Relaxed structures: YAu3

Films of YAu3 with (001) faces were cut to different thicknesses. Each has the bulk's composition, and bare surfaces. The in-plane lattice was held at the bulk's, and all atoms relaxed.

YAu3 (Pmmn), relaxed in PBEsol:
{"group": "Pmmn", "origin": 2, "cell": {"a": 4.969, "b": 6.065, "c": 5.082}, "sites": [["Au", "2b", 0.25, 0.75, 0.1695], ["Au", "4e", 0.25, 0.507, 0.6609], ["Y", "2a", 0.25, 0.25, 0.1556]]}

The (001) surface of YAu3 (Pmmn), 5.1 Å film, relaxed in PBEsol:
8
Lattice="4.9694 0 0 0 6.0665 0 0 0 16.5029" pbc="T T F"
Au 0 1.469 6.665
Au 0 4.598 6.665
Au 2.485 0 7.109
Y 2.485 3.033 7.386
Y 0 0 9.117
Au 0 3.033 9.394
Au 2.485 1.565 9.838
Au 2.485 4.502 9.838

The (001) surface of YAu3 (Pmmn), 5.1 Å film, relaxed in r2SCAN:
8
Lattice="5.015 0 0 0 6.203 0 0 0 16.5029" pbc="T T F"
Au 0 1.546 6.613
Au 0 4.657 6.613
Au 2.507 0 6.933
Y 2.507 3.102 7.486
Y 0 0 9.016
Au 0 3.102 9.57
Au 2.507 1.555 9.89
Au 2.507 4.648 9.89

The (001) surface of YAu3 (Pmmn), 10.2 Å film, relaxed in PBEsol:
16
Lattice="4.9694 0 0 0 6.0665 0 0 0 21.5988" pbc="T T F"
Au 2.485 0 6.742
Y 2.485 3.033 6.83
Au 0 1.401 7.161
Au 0 4.666 7.161
Au 2.485 1.437 9.226
Au 2.485 4.629 9.226
Au 0 3.033 9.6
Y 0 0 9.997
Y 2.485 3.033 11.602
Au 2.485 0 11.999
Au 0 1.596 12.373
Au 0 4.471 12.373
Au 2.485 1.632 14.437
Au 2.485 4.434 14.437
Y 0 0 14.769
Au 0 3.033 14.856

The (001) surface of YAu3 (Pmmn), 15.3 Å film, relaxed in PBEsol:
24
Lattice="4.9694 0 0 0 6.0665 0 0 0 26.6947" pbc="T T F"
Y 2.485 3.033 6.747
Au 2.485 0 6.774
Au 0 1.427 7.211
Au 0 4.64 7.211
Au 2.485 1.485 9.19
Au 2.485 4.581 9.19
Au 0 3.033 9.719
Y 0 0 9.979
Y 2.485 3.033 11.631
Au 2.485 0 11.726
Au 0 1.551 12.481
Au 0 4.516 12.481
Au 2.485 1.483 14.214
Au 2.485 4.584 14.214
Au 0 3.033 14.969
Y 0 0 15.063
Y 2.485 3.033 16.715
Au 2.485 0 16.976
Au 0 1.548 17.505
Au 0 4.519 17.505
Au 2.485 1.606 19.484
Au 2.485 4.46 19.484
Y 0 0 19.948
Au 0 3.033 19.921

The (001) surface of YAu3 (Pmmn), 15.3 Å film, relaxed in r2SCAN:
24
Lattice="5.015 0 0 0 6.203 0 0 0 26.6947" pbc="T T F"
Au 2.507 0 6.706
Y 2.507 3.102 6.787
Au 0 1.428 7.049
Au 0 4.775 7.049
Au 2.507 1.486 9.188
Au 2.507 4.717 9.188
Au 0 3.102 9.541
Y 0 0 9.955
Y 2.507 3.102 11.614
Au 2.507 0 11.731
Au 0 1.594 12.465
Au 0 4.609 12.465
Au 2.507 1.507 14.23
Au 2.507 4.696 14.23
Au 0 3.102 14.964
Y 0 0 15.081
Y 2.507 3.102 16.74
Au 2.507 0 17.153
Au 0 1.616 17.506
Au 0 4.587 17.506
Au 2.507 1.674 19.646
Au 2.507 4.529 19.646
Y 0 0 19.908
Au 0 3.102 19.989
